Relaxed structures: MoN2

In MoN2, a fraction x of the Mo atoms was replaced by W. Every composition used one cell of 12 atoms with 4 of these sites, and the atoms and the lattice relaxed.

MoN2 (P-6m2), relaxed in MS1 (VASP):
{"group": "P-6m2", "cell": {"a": 2.912, "c": 3.885}, "sites": [["Mo", "1a", 0, 0, 0], ["N", "2h", "1/3", "2/3", 0.3188]]}

MoN2 (P-6m2), relaxed in r2SCAN+rVV10+SOC (our DFT code):
{"group": "P-6m2", "cell": {"a": 2.899, "c": 3.874}, "sites": [["Mo", "1a", 0, 0, 0], ["N", "2h", "1/3", "2/3", 0.3206]]}

Mo3WN8 (P-6m2), relaxed in PBEsol (our DFT code):
{"group": "P-6m2", "cell": {"a": 5.777, "c": 3.876}, "sites": [["Mo", "3j", 0.5001, 0.0003, 0], ["N", "2i", "2/3", "1/3", 0.321], ["N", "6n", 0.1658, 0.3315, 0.32], ["W", "1a", 0, 0, 0]]}

Mo3WN8 (P-6m2), relaxed in optB86b-vdW (VASP):
{"group": "P-6m2", "cell": {"a": 5.809, "c": 3.897}, "sites": [["Mo", "3j", 0.5001, 0.0003, 0], ["N", "2i", "2/3", "1/3", 0.3203], ["N", "6n", 0.1662, 0.3323, 0.3195], ["W", "1a", 0, 0, 0]]}

Mo3WN8 (P-6m2), relaxed in r2SCAN+rVV10+SOC (our DFT code):
{"group": "P-6m2", "cell": {"a": 5.801, "c": 3.877}, "sites": [["Mo", "3j", 0.0005, 0.5002, 0], ["N", "2h", "1/3", "2/3", 0.3208], ["N", "6n", 0.3308, 0.1654, 0.3196], ["W", "1a", 0, 0, 0]]}

Mo3WN8 (P-6m2), relaxed in HSE06 (our DFT code):
{"group": "P-6m2", "cell": {"a": 5.777, "c": 3.853}, "sites": [["Mo", "3j", 0.5003, 0.0005, 0], ["N", "2i", "2/3", "1/3", 0.3203], ["N", "6n", 0.1657, 0.3314, 0.3194], ["W", "1a", 0, 0, 0]]}

MoWN4 (Pmm2), relaxed in r2SCAN (our DFT code):
{"group": "Pmm2", "cell": {"a": 2.909, "b": 3.883, "c": 5.039}, "sites": [["Mo", "1a", 0, 0, 0.5005], ["N", "2g", 0, 0.3185, 0.1641], ["N", "2h", 0.5, 0.3197, 0.6692], ["W", "1c", 0.5, 0, 0.9995]]}

MoWN4 (Pmm2), relaxed in PBEsol (our DFT code):
{"group": "Pmm2", "cell": {"a": 2.892, "b": 3.88, "c": 5.008}, "sites": [["Mo", "1c", 0.5, 0, 0.5003], ["N", "2g", 0, 0.3202, 0.6685], ["N", "2h", 0.5, 0.3192, 0.1648], ["W", "1a", 0, 0, 0.9997]]}

MoWN4 (Pmm2), relaxed in optB86b-vdW (VASP):
{"group": "Pmm2", "cell": {"a": 2.908, "b": 3.902, "c": 5.037}, "sites": [["Mo", "1c", 0.5, 0, 0.5003], ["N", "2g", 0, 0.3197, 0.6677], ["N", "2h", 0.5, 0.3189, 0.1656], ["W", "1a", 0, 0, 0.9997]]}

MoWN4 (Pmm2), relaxed in MS1 (VASP):
{"group": "Pmm2", "cell": {"a": 2.913, "b": 3.897, "c": 5.046}, "sites": [["Mo", "1c", 0.5, 0, 0.5006], ["N", "2g", 0, 0.3183, 0.669], ["N", "2h", 0.5, 0.3172, 0.1643], ["W", "1a", 0, 0, 0.9994]]}

MoWN4 (Pmm2), relaxed in r2SCAN+rVV10+SOC (our DFT code):
{"group": "Pmm2", "cell": {"a": 2.901, "b": 3.881, "c": 5.026}, "sites": [["Mo", "1c", 0.5, 0, 0.5005], ["N", "2g", 0, 0.3199, 0.6692], ["N", "2h", 0.5, 0.3187, 0.1641], ["W", "1a", 0, 0, 0.9995]]}

MoWN4 (Pmm2), relaxed in HSE06 (our DFT code):
{"group": "Pmm2", "cell": {"a": 2.892, "b": 3.859, "c": 5.009}, "sites": [["Mo", "1c", 0.5, 0, 0.5006], ["N", "2g", 0, 0.3197, 0.6687], ["N", "2h", 0.5, 0.3188, 0.1647], ["W", "1a", 0, 0, 0.9994]]}

MoWN4 (Pmm2), relaxed in B1WC (VASP):
{"group": "Pmm2", "cell": {"a": 2.885, "b": 3.861, "c": 4.996}, "sites": [["Mo", "1a", 0, 0, 0.5004], ["N", "2g", 0, 0.3191, 0.1651], ["N", "2h", 0.5, 0.3198, 0.6682], ["W", "1c", 0.5, 0, 0.9996]]}

MoW3N8 (P-6m2), relaxed in PBEsol (our DFT code):
{"group": "P-6m2", "cell": {"a": 5.788, "c": 3.884}, "sites": [["Mo", "1e", "2/3", "1/3", 0], ["N", "2g", 0, 0, 0.3185], ["N", "6n", 0.0019, 0.501, 0.3194], ["W", "3j", 0.1669, 0.3337, 0]]}

MoW3N8 (P-6m2), relaxed in optB86b-vdW (VASP):
{"group": "P-6m2", "cell": {"a": 5.822, "c": 3.908}, "sites": [["Mo", "1c", "1/3", "2/3", 0], ["N", "2g", 0, 0, 0.3184], ["N", "6n", 0.5006, 0.0011, 0.3191], ["W", "3j", 0.3337, 0.1668, 0]]}

MoW3N8 (P-6m2), relaxed in r2SCAN+rVV10+SOC (our DFT code):
{"group": "P-6m2", "cell": {"a": 5.804, "c": 3.885}, "sites": [["Mo", "1c", "1/3", "2/3", 0], ["N", "2g", 0, 0, 0.3179], ["N", "6n", 0.5013, 0.0026, 0.319], ["W", "3j", 0.3339, 0.1669, 0]]}

MoW3N8 (P-6m2), relaxed in HSE06 (our DFT code):
{"group": "P-6m2", "cell": {"a": 5.789, "c": 3.865}, "sites": [["Mo", "1c", "1/3", "2/3", 0], ["N", "2g", 0, 0, 0.3183], ["N", "6n", 0.5011, 0.0021, 0.3191], ["W", "3j", 0.3339, 0.1669, 0]]}

WN2 (P-6m2), relaxed in MS1 (VASP):
{"group": "P-6m2", "cell": {"a": 2.913, "c": 3.91}, "sites": [["N", "2i", "2/3", "1/3", 0.317], ["W", "1a", 0, 0, 0]]}

WN2 (P-6m2), relaxed in r2SCAN+rVV10+SOC (our DFT code):
{"group": "P-6m2", "cell": {"a": 2.902, "c": 3.89}, "sites": [["N", "2i", "2/3", "1/3", 0.3183], ["W", "1a", 0, 0, 0]]}
